Relaxed structures: WMo3S6Se2

The amount of Bi in WMo3S6Se2 was varied, by putting it in place of one S atom (site 1 of 6) in cells of 24 and 12 atoms. In each cell the atoms and the lattice relaxed.

Bi substituting for S (site 1 of 6) in WMo3S6Se2 (Pm), 8.33% Bi, spin-polarized, relaxed in PBE+D3(BJ) (GPAW):
24
Lattice="-5.5263 3.1922 0.0024 5.5263 3.1922 -0.0024 0.0057 -3.1922 -12.5317" pbc="T T T"
Se -0.917 0 -11.165
Se 4.612 0 -11.16
S 1.844 -1.599 -10.998
S 1.844 1.599 -10.998
Mo 0.939 0 -9.446
W -1.859 1.592 -9.438
W 3.667 1.6 -9.441
Mo 0.943 3.192 -9.435
S -0.915 0 -7.894
S -3.681 1.608 -7.875
S 1.845 1.584 -7.877
S -0.927 3.192 -7.907
Bi 0.926 3.192 -5.165
Se -1.833 1.59 -4.705
Se 3.693 1.602 -4.708
S 0.919 0 -4.529
Mo -0.903 0 -2.986
Mo -3.694 1.603 -2.961
Mo 1.832 1.589 -2.963
Mo -0.91 3.192 -2.962
S 0.928 3.192 -1.451
S -1.842 1.594 -1.45
S -4.601 3.192 -1.415
S -1.842 4.79 -1.45
